Relaxed structures: SiC

The amount of Ti in SiC was varied, by putting it in place of one Si atom (site 1 of 2) in cells of 72, 32 and 8 atoms. In each cell the atoms and the lattice relaxed.

Ti substituting for Si (site 1 of 2) in SiC (P63mc), 2.78% Ti, relaxed in HSE06 (our DFT code):
{"group": "P3m1", "cell": {"a": 9.244, "c": 10.071}, "sites": [["C", "1a", 0, 0, 0.3106], ["C", "1a", 0, 0, 0.8043], ["C", "1b", "1/3", "2/3", 0.3126], ["C", "1b", "1/3", "2/3", 0.8127], ["C", "1c", "2/3", "1/3", 0.312], ["C", "1c", "2/3", "1/3", 0.8125], ["C", "3d", 0.1113, 0.5557, 0.5622], ["C", "3d", 0.1115, 0.223, 0.5605], ["C", "3d", 0.2222, 0.4445, 0.062], ["C", "3d", 0.2362, 0.1181, 0.0659], ["C", "3d", 0.4444, 0.2222, 0.5618], ["C", "3d", 0.5554, 0.1108, 0.0615], ["C", "6e", 0.0001, 0.3334, 0.8122], ["C", "6e", 0.0003, 0.3342, 0.3131], ["Si", "1a", 0, 0, 0.4998], ["Si", "1b", "1/3", "2/3", 0.0002], ["Si", "1b", "1/3", "2/3", 0.5001], ["Si", "1c", "2/3", "1/3", 0], ["Si", "1c", "2/3", "1/3", 0.4998], ["Si", "3d", 0.1112, 0.5556, 0.7499], ["Si", "3d", 0.1114, 0.2229, 0.7486], ["Si", "3d", 0.2222, 0.4445, 0.2502], ["Si", "3d", 0.225, 0.1125, 0.2513], ["Si", "3d", 0.4445, 0.2223, 0.7499], ["Si", "3d", 0.5555, 0.111, 0.2496], ["Si", "6e", 0.0002, 0.3339, 0.5001], ["Si", "6e", 0.3349, 0.0001, 0.9999], ["Ti", "1a", 0, 0, 0.0047]]}

Ti substituting for Si (site 1 of 2) in SiC (P63mc), 2.78% Ti, relaxed in PBEsol (our DFT code):
{"group": "P3m1", "cell": {"a": 9.259, "c": 10.089}, "sites": [["C", "1a", 0, 0, 0.3107], ["C", "1a", 0, 0, 0.8047], ["C", "1b", "1/3", "2/3", 0.3126], ["C", "1b", "1/3", "2/3", 0.8127], ["C", "1c", "2/3", "1/3", 0.312], ["C", "1c", "2/3", "1/3", 0.8125], ["C", "3d", 0.1114, 0.5557, 0.5621], ["C", "3d", 0.1115, 0.223, 0.5607], ["C", "3d", 0.2223, 0.4445, 0.062], ["C", "3d", 0.2363, 0.1181, 0.066], ["C", "3d", 0.4445, 0.2222, 0.5618], ["C", "3d", 0.5554, 0.1108, 0.0614], ["C", "6e", 0.0001, 0.3334, 0.8122], ["C", "6e", 0.0003, 0.3342, 0.3131], ["Si", "1a", 0, 0, 0.4999], ["Si", "1b", "1/3", "2/3", 0.0002], ["Si", "1b", "1/3", "2/3", 0.5001], ["Si", "1c", "2/3", "1/3", 0.4998], ["Si", "1c", "2/3", "1/3", 0.9999], ["Si", "3d", 0.1112, 0.5556, 0.7499], ["Si", "3d", 0.1114, 0.2229, 0.7489], ["Si", "3d", 0.2222, 0.4445, 0.2502], ["Si", "3d", 0.2249, 0.1124, 0.2513], ["Si", "3d", 0.4445, 0.2223, 0.7499], ["Si", "3d", 0.5555, 0.111, 0.2495], ["Si", "6e", 0.0001, 0.3348, 0.9997], ["Si", "6e", 0.0002, 0.3339, 0.5001], ["Ti", "1a", 0, 0, 0.0048]]}

Ti substituting for Si (site 1 of 2) in SiC (P63mc), 2.78% Ti, relaxed in r2SCAN (our DFT code):
{"group": "P3m1", "cell": {"a": 9.259, "c": 10.091}, "sites": [["C", "1a", 0, 0, 0.3104], ["C", "1a", 0, 0, 0.8039], ["C", "1b", "1/3", "2/3", 0.3127], ["C", "1b", "1/3", "2/3", 0.8127], ["C", "1c", "2/3", "1/3", 0.3121], ["C", "1c", "2/3", "1/3", 0.8125], ["C", "3d", 0.1113, 0.5557, 0.5622], ["C", "3d", 0.1115, 0.223, 0.5605], ["C", "3d", 0.2222, 0.4445, 0.062], ["C", "3d", 0.2368, 0.1184, 0.0661], ["C", "3d", 0.4444, 0.2222, 0.5618], ["C", "3d", 0.5554, 0.1108, 0.0615], ["C", "6e", 0.0001, 0.3334, 0.8123], ["C", "6e", 0.0003, 0.3342, 0.3132], ["Si", "1a", 0, 0, 0.4996], ["Si", "1b", "1/3", "2/3", 0.0002], ["Si", "1b", "1/3", "2/3", 0.5001], ["Si", "1c", "2/3", "1/3", 0.4998], ["Si", "1c", "2/3", "1/3", 0], ["Si", "3d", 0.1112, 0.5556, 0.7499], ["Si", "3d", 0.1114, 0.2228, 0.7486], ["Si", "3d", 0.2222, 0.4445, 0.2502], ["Si", "3d", 0.2251, 0.1126, 0.2512], ["Si", "3d", 0.4445, 0.2223, 0.7499], ["Si", "3d", 0.5555, 0.111, 0.2496], ["Si", "6e", 0.0002, 0.3339, 0.5001], ["Si", "6e", 0.3349, 0.0001, 0.9998], ["Ti", "1a", 0, 0, 0.0046]]}

Ti substituting for Si (site 1 of 2) in SiC (P63mc), 2.78% Ti, relaxed in LDA (VASP):
{"group": "P3m1", "cell": {"a": 9.221, "c": 10.049}, "sites": [["C", "1a", 0, 0, 0.3108], ["C", "1a", 0, 0, 0.805], ["C", "1b", "1/3", "2/3", 0.3126], ["C", "1b", "1/3", "2/3", 0.8127], ["C", "1c", "2/3", "1/3", 0.312], ["C", "1c", "2/3", "1/3", 0.8125], ["C", "3d", 0.1114, 0.5557, 0.5621], ["C", "3d", 0.1115, 0.223, 0.5608], ["C", "3d", 0.2223, 0.4446, 0.062], ["C", "3d", 0.236, 0.118, 0.0659], ["C", "3d", 0.4445, 0.2222, 0.5618], ["C", "3d", 0.5554, 0.1108, 0.0614], ["C", "6e", 0.0001, 0.3335, 0.8122], ["C", "6e", 0.0003, 0.3341, 0.3131], ["Si", "1a", 0, 0, 0.4999], ["Si", "1b", "1/3", "2/3", 0.0001], ["Si", "1b", "1/3", "2/3", 0.5], ["Si", "1c", "2/3", "1/3", 0.4997], ["Si", "1c", "2/3", "1/3", 0.9999], ["Si", "3d", 0.1112, 0.5556, 0.7499], ["Si", "3d", 0.1114, 0.2229, 0.749], ["Si", "3d", 0.2222, 0.4445, 0.2502], ["Si", "3d", 0.2247, 0.1124, 0.2512], ["Si", "3d", 0.4445, 0.2223, 0.7499], ["Si", "3d", 0.5555, 0.111, 0.2495], ["Si", "6e", 0.0002, 0.3338, 0.5001], ["Si", "6e", 0.0002, 0.3347, 0.9997], ["Ti", "1a", 0, 0, 0.0048]]}

Ti substituting for Si (site 1 of 2) in SiC (P63mc), 6.25% Ti, relaxed in HSE06 (our DFT code):
{"group": "P3m1", "cell": {"a": 6.182, "c": 10.099}, "sites": [["C", "1a", 0, 0, 0.3114], ["C", "1a", 0, 0, 0.8023], ["C", "1b", "1/3", "2/3", 0.0623], ["C", "1c", "2/3", "1/3", 0.5619], ["C", "3d", 0.0003, 0.5001, 0.8122], ["C", "3d", 0.0006, 0.5003, 0.3135], ["C", "3d", 0.1673, 0.3345, 0.5606], ["C", "3d", 0.3495, 0.1747, 0.0659], ["Si", "1a", 0, 0, 0.5002], ["Si", "1b", "1/3", "2/3", 0.2506], ["Si", "1c", "2/3", "1/3", 0.7499], ["Si", "3d", 0.0003, 0.5002, 0.5], ["Si", "3d", 0.1671, 0.3341, 0.7482], ["Si", "3d", 0.3362, 0.1681, 0.2513], ["Si", "3d", 0.5, 0, 0.0001], ["Ti", "1a", 0, 0, 0.0022]]}

Ti substituting for Si (site 1 of 2) in SiC (P63mc), 6.25% Ti, relaxed in PBEsol (our DFT code):
{"group": "P3m1", "cell": {"a": 6.191, "c": 10.115}, "sites": [["C", "1a", 0, 0, 0.3115], ["C", "1a", 0, 0, 0.8025], ["C", "1b", "1/3", "2/3", 0.0624], ["C", "1c", "2/3", "1/3", 0.5619], ["C", "3d", 0.0003, 0.5001, 0.8122], ["C", "3d", 0.0006, 0.5003, 0.3135], ["C", "3d", 0.1673, 0.3345, 0.5607], ["C", "3d", 0.3497, 0.1749, 0.0659], ["Si", "1a", 0, 0, 0.5003], ["Si", "1b", "1/3", "2/3", 0.2506], ["Si", "1c", "2/3", "1/3", 0.7499], ["Si", "3d", 0.0003, 0.5001, 0.5], ["Si", "3d", 0.0004, 0.5002, 0.9998], ["Si", "3d", 0.1671, 0.3341, 0.7484], ["Si", "3d", 0.3361, 0.168, 0.2512], ["Ti", "1a", 0, 0, 0.0021]]}

Ti substituting for Si (site 1 of 2) in SiC (P63mc), 6.25% Ti, relaxed in r2SCAN (our DFT code):
{"group": "P3m1", "cell": {"a": 6.192, "c": 10.12}, "sites": [["C", "1a", 0, 0, 0.3113], ["C", "1a", 0, 0, 0.8019], ["C", "1b", "1/3", "2/3", 0.0624], ["C", "1c", "2/3", "1/3", 0.5619], ["C", "3d", 0.0002, 0.5001, 0.8123], ["C", "3d", 0.0005, 0.5003, 0.3136], ["C", "3d", 0.1673, 0.3345, 0.5606], ["C", "3d", 0.3503, 0.1752, 0.0661], ["Si", "1a", 0, 0, 0.5], ["Si", "1b", "1/3", "2/3", 0.2507], ["Si", "1c", "2/3", "1/3", 0.7499], ["Si", "3d", 0.0004, 0.5002, 0.4999], ["Si", "3d", 0.167, 0.334, 0.7482], ["Si", "3d", 0.3363, 0.1681, 0.2512], ["Si", "3d", 0.5, 0, 0.0001], ["Ti", "1a", 0, 0, 0.0021]]}

Ti substituting for Si (site 1 of 2) in SiC (P63mc), 6.25% Ti, relaxed in LDA (VASP):
{"group": "P3m1", "cell": {"a": 6.165, "c": 10.073}, "sites": [["C", "1a", 0, 0, 0.3115], ["C", "1a", 0, 0, 0.8029], ["C", "1b", "1/3", "2/3", 0.0623], ["C", "1c", "2/3", "1/3", 0.5619], ["C", "3d", 0.0003, 0.5001, 0.8122], ["C", "3d", 0.0005, 0.5003, 0.3134], ["C", "3d", 0.1672, 0.3344, 0.5608], ["C", "3d", 0.3496, 0.1748, 0.0658], ["Si", "1a", 0, 0, 0.5002], ["Si", "1b", "1/3", "2/3", 0.2506], ["Si", "1c", "2/3", "1/3", 0.7499], ["Si", "3d", 0.0003, 0.5001, 0.5], ["Si", "3d", 0.0006, 0.5003, 0.9997], ["Si", "3d", 0.167, 0.3341, 0.7486], ["Si", "3d", 0.3359, 0.168, 0.2511], ["Ti", "1a", 0, 0, 0.0022]]}

Ti substituting for Si (site 1 of 2) in SiC (P63mc), 25% Ti, relaxed in HSE06 (our DFT code):
8
Lattice="1.5668 -2.7137 0 -3.1336 0 0 0 0 -10.2957" pbc="T T T"
C 0 0 -8.237
Si -1.567 -0.905 -7.653
C -1.567 -0.905 -5.739
Si 0 0 -5.148
C 0 0 -3.245
Si 0 -1.809 -2.637
C 0 -1.809 -0.774
Ti 0 0 -0.017

Ti substituting for Si (site 1 of 2) in SiC (P63mc), 25% Ti, relaxed in PBEsol (our DFT code):
8
Lattice="1.5671 -2.7144 0 -3.1343 0 0 0 0 -10.3057" pbc="T T T"
C 0 0 -8.244
Si -1.567 -0.905 -7.666
C -1.567 -0.905 -5.746
Si 0 0 -5.155
C 0 0 -3.248
Si 0 -1.81 -2.638
C 0 -1.81 -0.775
Ti 0 0 -0.012

Ti substituting for Si (site 1 of 2) in SiC (P63mc), 25% Ti, relaxed in r2SCAN (our DFT code):
8
Lattice="1.5693 -2.718 0 -3.1385 0 0 0 0 -10.33" pbc="T T T"
C 0 0 -8.259
Si -1.569 -0.906 -7.677
C -1.569 -0.906 -5.758
Si 0 0 -5.164
C 0 0 -3.258
Si 0 -1.812 -2.647
C 0 -1.812 -0.785
Ti 0 0 -0.015

Ti substituting for Si (site 1 of 2) in SiC (P63mc), 25% Ti, relaxed in LDA (VASP):
8
Lattice="1.5598 -2.7017 0 -3.1197 0 0 0 0 -10.2528" pbc="T T T"
C 0 0 -8.205
Si -1.56 -0.901 -7.632
C -1.56 -0.901 -5.719
Si 0 0 -5.129
C 0 0 -3.23
Si 0 -1.801 -2.622
C 0 -1.801 -0.766
Ti 0 0 -0.01
